Relaxed structures: Pt

Biaxial strain was applied to pure Pt in the (001) plane. Positive strain is tensile. The atoms and the rest of the lattice relaxed, so that the only stress is the imposed one.

Pt (Fm-3m), -0.8% biaxial strain in the (001) plane, relaxed in PBEsol (GPAW):
{"group": "I4/mmm", "cell": {"a": 2.749, "c": 3.962}, "sites": [["Pt", "2a", 0, 0, 0]]}

Pt (Fm-3m), +0.8% biaxial strain in the (001) plane, relaxed in PBEsol (GPAW):
{"group": "I4/mmm", "cell": {"a": 2.793, "c": 3.875}, "sites": [["Pt", "2a", 0, 0, 0]]}

Pt (Fm-3m), +1.6% biaxial strain in the (001) plane, relaxed in PBEsol (GPAW):
{"group": "I4/mmm", "cell": {"a": 2.815, "c": 3.83}, "sites": [["Pt", "2a", 0, 0, 0]]}

Pt (Fm-3m), +1.6% biaxial strain in the (001) plane, other dimensions held, relaxed in PBEsol (GPAW):
{"group": "I4/mmm", "cell": {"a": 2.815, "c": 3.918}, "sites": [["Pt", "2a", 0, 0, 0]]}
